Relaxed structures: Zr2InN

Shear strain was applied to Zr2InN between [0001] and [1-100]. The strain is the decrease of the right angle between them, in hundredths of a radian. Only the atoms relaxed in the strained cells.

Zr2InN (P63/mmc), +2.25% shear strain between [0001] and [1-100], relaxed in r2SCAN:
{"group": "C2/m", "cell": {"a": 5.704, "b": 3.293, "c": 14.894, "beta": 91.29}, "sites": [["In", "4i", 0.1675, 0.5, 0.75], ["N", "2a", 0, 0, 0], ["N", "2c", 0, 0, 0.5], ["Zr", "4i", 0.1644, 0.5, 0.4162], ["Zr", "4i", 0.169, 0.5, 0.0838]]}

Zr2InN (P63/mmc), +2.25% shear strain between [0001] and [1-100], relaxed in PBEsol:
{"group": "C2/m", "cell": {"a": 5.655, "b": 3.265, "c": 14.78, "beta": 91.29}, "sites": [["In", "4i", 0.1675, 0.5, 0.75], ["N", "2a", 0, 0, 0], ["N", "2c", 0, 0, 0.5], ["Zr", "4i", 0.1642, 0.5, 0.4164], ["Zr", "4i", 0.1691, 0.5, 0.0836]]}

Zr2InN (P63/mmc), +2.25% shear strain between [0001] and [1-100], relaxed in HSE06:
{"group": "C2/m", "cell": {"a": 5.68, "b": 3.279, "c": 14.864, "beta": 91.29}, "sites": [["In", "4i", 0.1675, 0.5, 0.75], ["N", "2a", 0, 0, 0], ["N", "2c", 0, 0, 0.5], ["Zr", "4i", 0.1644, 0.5, 0.4167], ["Zr", "4i", 0.1689, 0.5, 0.0833]]}

Zr2InN (P63/mmc), +4.5% shear strain between [0001] and [1-100], relaxed in r2SCAN:
{"group": "C2/m", "cell": {"a": 5.705, "b": 3.293, "c": 14.897, "beta": 92.58}, "sites": [["In", "4i", 0.1701, 0.5, 0.7499], ["N", "2a", 0, 0, 0], ["N", "2c", 0, 0, 0.5], ["Zr", "4i", 0.1619, 0.5, 0.4163], ["Zr", "4i", 0.1714, 0.5, 0.0837]]}

Zr2InN (P63/mmc), +4.5% shear strain between [0001] and [1-100], relaxed in PBEsol:
{"group": "C2/m", "cell": {"a": 5.656, "b": 3.265, "c": 14.783, "beta": 92.58}, "sites": [["In", "4i", 0.1703, 0.5, 0.7499], ["N", "2a", 0, 0, 0], ["N", "2c", 0, 0, 0.5], ["Zr", "4i", 0.1616, 0.5, 0.4165], ["Zr", "4i", 0.1717, 0.5, 0.0835]]}

Zr2InN (P63/mmc), +4.5% shear strain between [0001] and [1-100], relaxed in HSE06:
{"group": "C2/m", "cell": {"a": 5.681, "b": 3.279, "c": 14.866, "beta": 92.58}, "sites": [["In", "4i", 0.1702, 0.5, 0.7499], ["N", "2a", 0, 0, 0], ["N", "2c", 0, 0, 0.5], ["Zr", "4i", 0.162, 0.5, 0.4167], ["Zr", "4i", 0.1712, 0.5, 0.0833]]}

Zr2InN (P63/mmc), +6.75% shear strain between [0001] and [1-100], relaxed in r2SCAN:
{"group": "C2/m", "cell": {"a": 5.707, "b": 3.293, "c": 14.901, "beta": 93.87}, "sites": [["In", "4i", 0.1751, 0.5, 0.7498], ["N", "2a", 0, 0, 0], ["N", "2c", 0, 0, 0.5], ["Zr", "4i", 0.1591, 0.5, 0.4164], ["Zr", "4i", 0.1742, 0.5, 0.0837]]}

Zr2InN (P63/mmc), +6.75% shear strain between [0001] and [1-100], relaxed in PBEsol:
{"group": "C2/m", "cell": {"a": 5.658, "b": 3.265, "c": 14.787, "beta": 93.87}, "sites": [["In", "4i", 0.1755, 0.5, 0.7498], ["N", "2a", 0, 0, 0], ["N", "2c", 0, 0, 0.5], ["Zr", "4i", 0.1586, 0.5, 0.4166], ["Zr", "4i", 0.1748, 0.5, 0.0835]]}

Zr2InN (P63/mmc), +6.75% shear strain between [0001] and [1-100], relaxed in HSE06:
{"group": "C2/m", "cell": {"a": 5.683, "b": 3.279, "c": 14.871, "beta": 93.87}, "sites": [["In", "4i", 0.1753, 0.5, 0.7498], ["N", "2a", 0, 0, 0], ["N", "2c", 0, 0, 0.5], ["Zr", "4i", 0.1593, 0.5, 0.4168], ["Zr", "4i", 0.1741, 0.5, 0.0832]]}
